Monoclinic AlGaNAs from first principles

This crystal was derived from InGaNAs (Pm; itself made from GaAs by substitution) by replacing In by Al.

VASP relaxed the cell in PBE, with PBE PAW potentials (N, Al, Ga_d, As), a 520 eV cutoff, Gaussian smearing of 0.1 eV. A copy was also relaxed with the machine-learned potential PET-OMat-S.

Computing times, on virtual CPUs of a shared server
Method | k-points | One run
PBE (VASP) | 5×9×3 | 2.1 min on 4 CPUs
r2SCAN+D3(BJ) (VASP) | 5×9×3 | 3.2 min on 8 CPUs
PET-OMat-S | n/a | under 1 s on 1 CPU
One run is the wall time to compute the 16-atom cell from scratch, at fixed geometry with those k-points, plus any analysis of its bands, orbitals and charges, which differs between methods.

An atom moved by 0.8 Å as the cell relaxed, so its bonds may not be those that it was built with. The density of states is a broadened average over interpolated bands, and can be 20% or more from the value at the Fermi level itself.

The crystal is monoclinic (Pm). Its primitive cell in POSCAR format:
AlGaNAs
1.0
6.5982 0 0.0131
0 3.5866 0
-2.2457 0 11.5796
N Ga As Al
4 4 4 4
Direct
0.0618 0 0.1646
0.2666 0 0.9272
0.0652 0.5 0.7064
0.9199 0.5 0.9464
0.794 0 0.2248
0.5078 0 0.5015
0.223 0 0.7571
0.3861 0.5 0.9747
0.8266 0 0.4376
0.5823 0 0.7128
0.5497 0.5 0.1726
0.2819 0.5 0.431
0.0073 0 0.9941
0.1843 0.5 0.2186
0.0126 0.5 0.5438
0.831 0.5 0.7869

At 0 K, PET-OMat-S finds no imaginary vibration in a supercell of 64 atoms.

Method | Formation energy (eV/atom) | Volume per atom (Å³) | Bulk modulus (GPa) | Density of states within 0.4 eV of E_F (states/eV per atom)
PBE | −0.392 | 17.13 | n/a | 0.09
PET-OMat-S | −0.421 | 17.01 | 74 | n/a

It has no band gap in PBE.